Tetragonal ZrTaNb2N4 from first principles

This crystal was built from HfTaNb2N4 (P4mm; itself made from NbN by substitution) by replacing Hf by Zr.

Method
r2SCAN: meta-GGA DFT (our DFT code), gave the structure
PBEsol: plane-wave DFT (our DFT code), relaxed for itself
PET-OMat-S: machine-learned potential, relaxed for itself
PBE: plane-wave DFT (VASP), relaxed for itself

Computing times, on virtual CPUs of a shared Intel Xeon (Granite Rapids) server
Method | k-points | One run
r2SCAN (our DFT code) | 11×11×4 | 92 s on 1 CPU
r2SCAN (VASP) | 11×11×4 | not given
PBEsol (our DFT code) | 11×11×4 | 76 s on 1 CPU
PBE (VASP) | 11×11×4 | not given
r2SCAN+SOC (our DFT code) | 11×11×4 | 8.1 min on 1 CPU
PET-OMat-S | n/a | under 1 s on 1 CPU
One run is the wall time to compute the 8-atom cell from scratch, at fixed geometry with those k-points, plus any analysis of its bands, orbitals and charges, which differs between methods.

The density of states is a broadened average over interpolated bands, and can be 20% or more from the value at the Fermi level itself.

Properties
Property | r2SCAN | PBEsol | PET-OMat-S | PBE
Formation energy (eV/atom) | −1.296 | −1.328 | −1.166 | −1.157
Volume per atom (Å³) | 11.02 | 10.80 | 11.24 | 11.11
Bulk modulus (GPa) | n/a | 318 | 281 | n/a
Density of states at E_F (states/eV per atom) | 0.40 | 0.41 | n/a | 0.42
Shear modulus (GPa) | n/a | 134 | 104 | n/a
Debye temperature from elasticity (K) | n/a | 554 | 493 | n/a
Highest phonon at Γ (cm⁻¹) | n/a | 590 | 572 | n/a

It has no band gap in r2SCAN.

Stability
At 0 K, PBEsol finds an imaginary vibration in a supercell of 144 atoms, which may only come from too few k-points.

Structure
data_ZrTaNb2N4
_symmetry_space_group_name_H-M 'P4mm'
_symmetry_Int_Tables_number 99
_cell_length_a 3.114
_cell_length_b 3.114
_cell_length_c 9.095
_cell_angle_alpha 90
_cell_angle_beta 90
_cell_angle_gamma 90
loop_
_atom_site_label
_atom_site_fract_x
_atom_site_fract_y
_atom_site_fract_z
N1 0 0 0.9882
N2 0.5 0.5 0.7662
N3 0 0 0.484
N4 0.5 0.5 0.2607
Nb1 0 0 0.7427
Nb2 0.5 0.5 0.013
Zr1 0.5 0.5 0.5125
Ta1 0 0 0.2326